Relaxed structures: SrLaCuTe3

Films of SrLaCuTe3 with (010) faces were cut to different thicknesses. Each has the bulk's composition, and bare surfaces. Indices refer to the conventional cell of the ordered crystal (P21/m). The in-plane lattice was held at the bulk's, and all atoms relaxed.

SrLaCuTe3 (P21/m), relaxed in PBEsol:
{"group": "P2_1/m", "cell": {"a": 9.298, "b": 4.367, "c": 9.603, "beta": 101.63}, "sites": [["Cu", "2e", 0.0784, 0.75, 0.5809], ["La", "2e", 0.3273, 0.25, 0.8301], ["Sr", "2e", 0.1766, 0.75, 0.2385], ["Te", "2e", 0.0917, 0.75, 0.8611], ["Te", "2e", 0.2094, 0.25, 0.5038], ["Te", "2e", 0.4257, 0.25, 0.1736]]}

SrLaCuTe3 (P21/m), relaxed in r2SCAN:
{"group": "P2_1/m", "cell": {"a": 9.457, "b": 4.438, "c": 9.786, "beta": 101.67}, "sites": [["Cu", "2e", 0.0769, 0.75, 0.5789], ["La", "2e", 0.329, 0.25, 0.828], ["Sr", "2e", 0.1755, 0.75, 0.2378], ["Te", "2e", 0.0949, 0.75, 0.8585], ["Te", "2e", 0.2078, 0.25, 0.5044], ["Te", "2e", 0.4238, 0.25, 0.1705]]}

SrLaCuTe3 (P21/m), relaxed in r2SCAN+D3(BJ)-ATM:
{"group": "P2_1/m", "cell": {"a": 9.398, "b": 4.415, "c": 9.714, "beta": 101.74}, "sites": [["Cu", "2e", 0.0771, 0.75, 0.5792], ["La", "2e", 0.3284, 0.25, 0.8291], ["Sr", "2e", 0.1764, 0.75, 0.2379], ["Te", "2e", 0.0935, 0.75, 0.8599], ["Te", "2e", 0.2092, 0.25, 0.5042], ["Te", "2e", 0.4247, 0.25, 0.1729]]}

The (010) surface of SrLaCuTe3 (P21/m), 4.4 Å film, relaxed in HSE06:
12
Lattice="9.793 0.0032 0 -1.9058 9.2171 0 0 0 15.1836" pbc="T T F"
Te 8.203 0.736 5.719
Te 8.383 5.868 5.871
Cu 5.895 0.246 6.824
La 7.18 3.268 7.06
Sr 1.238 1.552 7.265
Te 4.331 2.202 7.564
Te 3.556 7.018 7.619
Sr 6.649 7.668 7.918
La 0.707 5.953 8.124
Cu 1.992 8.975 8.36
Te -0.496 3.353 9.312
Te -0.315 8.484 9.464

The (010) surface of SrLaCuTe3 (P21/m), 4.4 Å film, relaxed in PBEsol:
12
Lattice="9.6033 -0.001 0 -1.8727 9.1077 0 0 0 15.1836" pbc="T T F"
Te 7.976 0.682 5.671
Te 8.189 5.967 6.009
Cu 5.768 0.28 6.874
La 7.034 3.259 6.965
Sr 1.265 1.394 7.115
Te 3.464 6.917 7.473
Te 4.267 2.189 7.711
Sr 6.466 7.713 8.069
La 0.697 5.848 8.218
Cu 1.963 8.827 8.309
Te -0.458 3.14 9.174
Te -0.245 8.425 9.512

The (010) surface of SrLaCuTe3 (P21/m), 4.4 Å film, relaxed in r2SCAN:
12
Lattice="9.786 -0.0029 0 -1.9101 9.2595 0 0 0 15.1836" pbc="T T F"
Te 8.144 0.728 5.733
Te 8.363 5.916 5.888
Cu 5.89 0.263 6.895
La 7.154 3.294 7.057
Sr 1.233 1.535 7.231
Te 4.322 2.202 7.624
Te 3.554 7.055 7.56
Sr 6.642 7.721 7.953
La 0.722 5.962 8.127
Cu 1.986 8.994 8.289
Te -0.487 3.341 9.296
Te -0.268 8.529 9.45

The (010) surface of SrLaCuTe3 (P21/m), 4.4 Å film, relaxed in r2SCAN+D3(BJ)-ATM:
12
Lattice="9.7138 -0.0095 0 -1.9023 9.2043 0 0 0 15.1836" pbc="T T F"
Te 8.073 0.701 5.69
Te 8.319 5.954 5.929
Cu 5.835 0.262 6.881
La 7.101 3.289 6.989
Sr 1.241 1.476 7.174
Te 3.516 6.99 7.527
Te 4.295 2.205 7.657
Sr 6.571 7.718 8.01
La 0.71 5.906 8.195
Cu 1.977 8.933 8.303
Te -0.507 3.241 9.255
Te -0.261 8.494 9.494

The (010) surface of SrLaCuTe3 (P21/m), 6.6 Å film, relaxed in HSE06:
18
Lattice="9.793 0.0032 0 -1.9058 9.2171 0 0 0 17.3673" pbc="T T F"
Te 2.404 8.185 5.848
Te 8.416 0.856 6.441
Te 7.224 5.308 6.393
La 0.334 5.979 6.531
Sr 1.945 1.187 6.633
Cu 5.934 0.57 7.053
Te 4.545 2.095 8.684
La 7.624 2.983 8.684
Te 1.134 3.849 8.684
Sr 6.215 7.545 8.684
Te -0.396 8.038 8.684
Cu 2.218 8.627 8.684
Cu 5.934 0.57 10.314
Sr 1.945 1.187 10.734
La 0.334 5.979 10.837
Te 8.416 0.856 10.926
Te 7.224 5.308 10.974
Te 2.404 8.185 11.519

The (010) surface of SrLaCuTe3 (P21/m), 6.6 Å film, relaxed in PBEsol:
18
Lattice="9.6033 -0.001 0 -1.8727 9.1077 0 0 0 17.3673" pbc="T T F"
Te 2.463 8.076 6.003
Te 7.048 5.254 6.418
Te 8.236 0.84 6.471
La 0.34 5.903 6.552
Sr 1.913 1.173 6.668
Cu 5.854 0.549 7.305
Te 4.388 2.16 8.684
La 7.467 2.975 8.684
Te 1.113 3.796 8.684
Sr 5.98 7.421 8.684
Te -0.43 7.938 8.684
Cu 2.163 8.473 8.684
Cu 5.854 0.549 10.062
Sr 1.913 1.173 10.699
La 0.34 5.903 10.815
Te 8.236 0.84 10.896
Te 7.048 5.254 10.949
Te 2.463 8.076 11.364

The (010) surface of SrLaCuTe3 (P21/m), 6.6 Å film, relaxed in r2SCAN:
18
Lattice="9.786 -0.0029 0 -1.9101 9.2595 0 0 0 17.3673" pbc="T T F"
Te 2.476 8.216 5.942
Te 8.364 0.85 6.449
Te 7.21 5.336 6.379
La 0.34 6.018 6.524
Sr 1.937 1.199 6.643
Cu 5.953 0.524 7.273
Te 4.494 2.155 8.684
La 7.602 3.016 8.684
Te 1.117 3.87 8.684
Sr 6.16 7.556 8.684
Te -0.405 8.085 8.684
Cu 2.225 8.639 8.684
Cu 5.953 0.524 10.094
Sr 1.937 1.199 10.725
La 0.34 6.018 10.843
Te 8.364 0.85 10.918
Te 7.21 5.336 10.988
Te 2.476 8.216 11.425

The (010) surface of SrLaCuTe3 (P21/m), 6.6 Å film, relaxed in r2SCAN+D3(BJ)-ATM:
18
Lattice="9.7138 -0.0095 0 -1.9023 9.2043 0 0 0 17.3673" pbc="T T F"
Te 2.481 8.14 5.959
Te 8.321 0.85 6.445
Te 7.107 5.3 6.381
La 0.312 5.977 6.519
Sr 1.94 1.197 6.642
Cu 5.919 0.527 7.279
Te 4.46 2.152 8.684
La 7.551 3.001 8.684
Te 1.126 3.862 8.684
Sr 6.066 7.496 8.684
Te -0.422 8.036 8.684
Cu 2.214 8.557 8.684
Cu 5.919 0.527 10.088
Sr 1.94 1.197 10.725
La 0.312 5.977 10.848
Te 8.321 0.85 10.922
Te 7.107 5.3 10.987
Te 2.481 8.14 11.409

The (010) surface of SrLaCuTe3 (P21/m), 8.7 Å film, relaxed in HSE06:
24
Lattice="9.793 0.0032 0 -1.9058 9.2171 0 0 0 19.5509" pbc="T T F"
Te 2.189 8.445 5.772
Te 7.16 5.514 6.206
Te 8.164 0.952 6.267
La 0.266 6.27 6.771
Sr 1.766 1.32 6.89
Cu 5.716 0.738 7.043
La 7.434 3.177 8.306
Sr 5.983 7.655 8.355
Cu 2.157 8.574 8.557
Te 0.879 3.924 8.673
Te 4.517 2.024 9.009
Te -0.495 8.2 9.02
Te 8.382 1.021 10.531
Te 3.37 7.197 10.542
Te 7.008 5.296 10.878
Cu 5.73 0.646 10.994
Sr 1.904 1.565 11.196
La 0.453 6.043 11.245
Cu 2.172 8.482 12.508
Sr 6.122 7.9 12.661
La 7.621 2.951 12.78
Te 0.727 3.707 13.345
Te -0.277 8.268 13.283
Te 5.698 0.775 13.779

The (010) surface of SrLaCuTe3 (P21/m), 8.7 Å film, relaxed in PBEsol:
24
Lattice="9.6033 -0.001 0 -1.8727 9.1077 0 0 0 19.5509" pbc="T T F"
Te 2.307 8.359 5.914
Te 7.16 5.506 6.213
Te 8.042 0.976 6.281
Sr 1.777 1.292 6.94
La 0.421 6.196 6.905
Cu 5.68 0.788 7.204
La 7.329 3.191 8.302
Sr 5.847 7.577 8.311
Cu 2.177 8.545 8.663
Te 0.916 3.821 8.779
Te 4.426 2.077 9.047
Te -0.449 8.13 9.075
Te 8.179 0.977 10.476
Te 3.305 7.029 10.504
Te 6.815 5.286 10.772
Cu 5.553 0.562 10.888
Sr 1.884 1.53 11.239
La 0.402 5.916 11.249
Cu 2.051 8.319 12.347
La 7.309 2.911 12.646
Sr 5.953 7.814 12.611
Te 0.57 3.601 13.338
Te -0.312 8.13 13.27
Te 5.423 0.747 13.636

The (010) surface of SrLaCuTe3 (P21/m), 8.7 Å film, relaxed in r2SCAN:
24
Lattice="9.786 -0.0029 0 -1.9101 9.2595 0 0 0 19.5509" pbc="T T F"
Te 2.241 8.487 5.787
Te 7.163 5.535 6.207
Te 8.137 0.95 6.267
La 0.293 6.301 6.757
Sr 1.786 1.332 6.885
Cu 5.731 0.709 7.125
La 7.43 3.189 8.31
Sr 5.973 7.687 8.351
Cu 2.168 8.619 8.53
Te 0.893 3.938 8.668
Te 4.524 2.011 9.037
Te -0.472 8.248 9.004
Te 8.348 1.009 10.547
Te 3.352 7.245 10.514
Te 6.983 5.318 10.883
Cu 5.708 0.638 11.021
Sr 1.903 1.57 11.2
La 0.446 6.067 11.241
Cu 2.144 8.548 12.426
Sr 6.089 7.925 12.666
La 7.583 2.956 12.794
Te 0.713 3.722 13.344
Te -0.261 8.306 13.284
Te 5.634 0.769 13.764

The (010) surface of SrLaCuTe3 (P21/m), 8.7 Å film, relaxed in r2SCAN+D3(BJ)-ATM:
24
Lattice="9.7138 -0.0095 0 -1.9023 9.2043 0 0 0 19.5509" pbc="T T F"
Te 2.259 8.414 5.808
Te 7.083 5.494 6.204
Te 8.105 0.946 6.273
La 0.285 6.257 6.759
Sr 1.794 1.329 6.881
Cu 5.705 0.716 7.141
La 7.386 3.172 8.319
Sr 5.909 7.633 8.351
Cu 2.16 8.569 8.561
Te 0.91 3.917 8.679
Te 4.481 2.021 9.031
Te -0.476 8.202 9.003
Te 8.288 0.992 10.548
Te 3.33 7.174 10.52
Te 6.902 5.278 10.872
Cu 5.652 0.626 10.99
Sr 1.903 1.562 11.2
La 0.426 6.022 11.231
Cu 2.107 8.479 12.41
Sr 6.017 7.866 12.67
La 7.526 2.938 12.792
Te 0.728 3.7 13.347
Te -0.294 8.249 13.277
Te 5.552 0.781 13.743
